Relaxed structures: GaAlO3

Hydrostatic pressure was applied to GaAlO3. The atoms and the lattice relaxed at each pressure.

GaAlO3 (R-3), at 1.5 GPa, relaxed in PBEsol (VASP):
{"group": "R-3", "cell": {"a": 4.877, "c": 13.227}, "sites": [["Al", "6c", 0, 0, 0.3491], ["Ga", "6c", 0, 0, 0.1409], ["O", "18f", 0.0104, 0.3097, 0.2528]]}

GaAlO3 (R-3), at 3 GPa, relaxed in PBEsol (VASP):
{"group": "R-3", "cell": {"a": 4.867, "c": 13.195}, "sites": [["Al", "6c", 0, 0, 0.3491], ["Ga", "6c", 0, 0, 0.1409], ["O", "18f", 0.0105, 0.7007, 0.2528]]}

GaAlO3 (R-3), at 4.5 GPa, relaxed in PBEsol (VASP):
{"group": "R-3", "cell": {"a": 4.858, "c": 13.164}, "sites": [["Al", "6c", 0, 0, 0.3491], ["Ga", "6c", 0, 0, 0.1409], ["O", "18f", 0.0106, 0.7007, 0.2528]]}
